Relaxed structures: NbSiSe

Sheets with different numbers of (001) layers were taken from layered NbSiSe, stacked as in the bulk. Indices refer to the conventional cell of the ordered crystal (P4/nmm). Each sheet stands free in vacuum, and its atoms and in-plane lattice relaxed.

NbSiSe (P4/nmm), relaxed in rVV10:
{"group": "P4/nmm", "origin": 2, "cell": {"a": 3.463, "c": 9.539}, "sites": [["Nb", "2c", 0.25, 0.25, 0.7888], ["Se", "2c", 0.25, 0.25, 0.3435], ["Si", "2a", 0.25, 0.75, 0]]}

A sheet of NbSiSe (P4/nmm), 1 layer, relaxed in r2SCAN+D3(BJ):
6
Lattice="3.4155 0 0 0 3.4155 0 0 0 19.553" pbc="T T F"
Se 1.708 0 6.549
Nb 0 1.708 7.781
Si 0 0 9.777
Si 1.708 1.708 9.777
Nb 1.708 0 11.772
Se 0 1.708 13.004

A sheet of NbSiSe (P4/nmm), 1 layer, relaxed in rVV10:
6
Lattice="3.4559 0 0 0 3.4559 0 0 0 19.553" pbc="T T F"
Se 1.728 0 6.486
Nb 0 1.728 7.759
Si 0 0 9.777
Si 1.728 1.728 9.777
Nb 1.728 0 11.794
Se 0 1.728 13.067

A sheet of NbSiSe (P4/nmm), 2 layers, relaxed in r2SCAN+D3(BJ):
12
Lattice="3.4182 0 0 0 3.4182 0 0 0 29.093" pbc="T T F"
Se 1.709 0 6.642
Nb 0 1.709 7.87
Si 0 0 9.863
Si 1.709 1.709 9.863
Nb 1.709 0 11.856
Se 0 1.709 13.073
Se 1.709 0 16.02
Nb 0 1.709 17.237
Si 0 0 19.23
Si 1.709 1.709 19.23
Nb 1.709 0 21.223
Se 0 1.709 22.451

A sheet of NbSiSe (P4/nmm), 2 layers, relaxed in rVV10:
12
Lattice="3.4592 0 0 0 3.4592 0 0 0 29.093" pbc="T T F"
Se 1.73 0 6.471
Nb 0 1.73 7.741
Si 0 0 9.758
Si 1.73 1.73 9.758
Nb 1.73 0 11.773
Se 0 1.73 13.039
Se 1.73 0 16.054
Nb 0 1.73 17.32
Si 0 0 19.335
Si 1.73 1.73 19.335
Nb 1.73 0 21.352
Se 0 1.73 22.622

A sheet of NbSiSe (P4/nmm), 3 layers, relaxed in r2SCAN+D3(BJ):
18
Lattice="3.419 0 0 0 3.419 0 0 0 38.633" pbc="T T F"
Se 1.709 0 6.74
Nb 0 1.709 7.968
Si 0 0 9.961
Si 1.709 1.709 9.961
Nb 1.709 0 11.953
Se 0 1.709 13.17
Se 1.709 0 16.111
Nb 0 1.709 17.326
Si 0 0 19.316
Si 1.709 1.709 19.316
Nb 1.709 0 21.307
Se 0 1.709 22.522
Se 1.709 0 25.463
Nb 0 1.709 26.68
Si 0 0 28.672
Si 1.709 1.709 28.672
Nb 1.709 0 30.665
Se 0 1.709 31.893

A sheet of NbSiSe (P4/nmm), 3 layers, relaxed in rVV10:
18
Lattice="3.4605 0 0 0 3.4605 0 0 0 38.633" pbc="T T F"
Se 1.73 0 6.468
Nb 0 1.73 7.737
Si 0 0 9.753
Si 1.73 1.73 9.753
Nb 1.73 0 11.768
Se 0 1.73 13.033
Se 1.73 0 16.038
Nb 0 1.73 17.302
Si 0 0 19.316
Si 1.73 1.73 19.316
Nb 1.73 0 21.331
Se 0 1.73 22.595
Se 1.73 0 25.6
Nb 0 1.73 26.865
Si 0 0 28.88
Si 1.73 1.73 28.88
Nb 1.73 0 30.896
Se 0 1.73 32.165
